Relaxed structures: Li2Se

In Li2Se, every Se atom was replaced by O, S or Te. Each began in the structure of Li2Se, and the atoms and the lattice relaxed within its symmetry.

Li2Se (Fm-3m), relaxed in r2SCAN+D3(BJ) (GPAW):
{"group": "Fm-3m", "cell": {"a": 5.948}, "sites": [["Li", "8c", 0.25, 0.25, 0.25], ["Se", "4a", 0, 0, 0]]}

Li2Se (Fm-3m), relaxed in PBE+D4 (CP2K):
{"group": "Fm-3m", "cell": {"a": 5.94}, "sites": [["Li", "8c", 0.25, 0.25, 0.25], ["Se", "4a", 0, 0, 0]]}

Li2O (Fm-3m), relaxed in PBE+D3(BJ) (VASP):
{"group": "Fm-3m", "cell": {"a": 4.527}, "sites": [["Li", "8c", 0.25, 0.25, 0.25], ["O", "4a", 0, 0, 0]]}

Li2O (Fm-3m), relaxed in r2SCAN+D3(BJ) (GPAW):
{"group": "Fm-3m", "cell": {"a": 4.584}, "sites": [["Li", "8c", 0.25, 0.25, 0.25], ["O", "4a", 0, 0, 0]]}

Li2O (Fm-3m), relaxed in PBE+D4 (CP2K):
{"group": "Fm-3m", "cell": {"a": 4.595}, "sites": [["Li", "8c", 0.25, 0.25, 0.25], ["O", "4a", 0, 0, 0]]}

Li2S (Fm-3m), relaxed in PBE+D3(BJ) (VASP):
{"group": "Fm-3m", "cell": {"a": 5.566}, "sites": [["Li", "8c", 0.25, 0.25, 0.25], ["S", "4a", 0, 0, 0]]}

Li2S (Fm-3m), relaxed in r2SCAN+D3(BJ) (GPAW):
{"group": "Fm-3m", "cell": {"a": 5.659}, "sites": [["Li", "8c", 0.25, 0.25, 0.25], ["S", "4a", 0, 0, 0]]}

Li2S (Fm-3m), relaxed in PBE+D4 (CP2K):
{"group": "Fm-3m", "cell": {"a": 5.637}, "sites": [["Li", "8c", 0.25, 0.25, 0.25], ["S", "4a", 0, 0, 0]]}

Li2Te (Fm-3m), relaxed in PBE (Quantum ESPRESSO):
{"group": "Fm-3m", "cell": {"a": 6.518}, "sites": [["Li", "8c", 0.25, 0.25, 0.25], ["Te", "4a", 0, 0, 0]]}

Li2Te (Fm-3m), relaxed in PBE+D3(BJ) (VASP):
{"group": "Fm-3m", "cell": {"a": 6.35}, "sites": [["Li", "8c", 0.25, 0.25, 0.25], ["Te", "4a", 0, 0, 0]]}

Li2Te (Fm-3m), relaxed in r2SCAN+D3(BJ) (GPAW):
{"group": "Fm-3m", "cell": {"a": 6.464}, "sites": [["Li", "8c", 0.25, 0.25, 0.25], ["Te", "4a", 0, 0, 0]]}

Li2Te (Fm-3m), relaxed in PBE+D4 (CP2K):
{"group": "Fm-3m", "cell": {"a": 6.428}, "sites": [["Li", "8c", 0.25, 0.25, 0.25], ["Te", "4a", 0, 0, 0]]}

Li2S (Fm-3m), held on the lattice of Li2Se, relaxed in PBE (Quantum ESPRESSO):
{"group": "Fm-3m", "cell": {"a": 6.008}, "sites": [["Li", "8c", 0.25, 0.25, 0.25], ["S", "4a", 0, 0, 0]]}

Li2S (Fm-3m), held on the lattice of Li2Se, relaxed in PBE+D3(BJ) (VASP):
{"group": "Fm-3m", "cell": {"a": 5.857}, "sites": [["Li", "8c", 0.25, 0.25, 0.25], ["S", "4a", 0, 0, 0]]}

Li2S (Fm-3m), held on the lattice of Li2Se, relaxed in r2SCAN+D3(BJ) (GPAW):
{"group": "Fm-3m", "cell": {"a": 5.948}, "sites": [["Li", "8c", 0.25, 0.25, 0.25], ["S", "4a", 0, 0, 0]]}

Li2S (Fm-3m), held on the lattice of Li2Se, relaxed in PBE+D4 (CP2K):
{"group": "Fm-3m", "cell": {"a": 5.94}, "sites": [["Li", "8c", 0.25, 0.25, 0.25], ["S", "4a", 0, 0, 0]]}
